Relaxed structures: In3PAs2

Films of In3PAs2 with (11-20) faces were cut to different thicknesses. Each has the bulk's composition, and bare surfaces. Indices refer to the conventional cell of the ordered crystal (P3m1). On the cubic axes of the simpler crystal in which P and As aren't told apart, (11-20) is of the type {110}. The in-plane lattice was held at the bulk's, and all atoms relaxed.

The (11-20) surface of In3PAs2 (P3m1), 4.2 Å film, relaxed in PBEsol (Quantum ESPRESSO):
12
Lattice="10.4277 0 0 0 7.3681 0 0 0 15.1241" pbc="T T F"
As 6.836 1.432 6.169
As 3.338 6.301 6.175
P 10.292 3.868 6.345
In 4.472 1.047 7.235
In 7.974 3.518 7.271
In 0.978 5.939 7.253
In 0.978 2.255 7.871
In 4.472 4.731 7.889
In 7.974 7.202 7.854
P 10.292 0.184 8.779
As 3.338 2.617 8.949
As 6.836 5.116 8.955
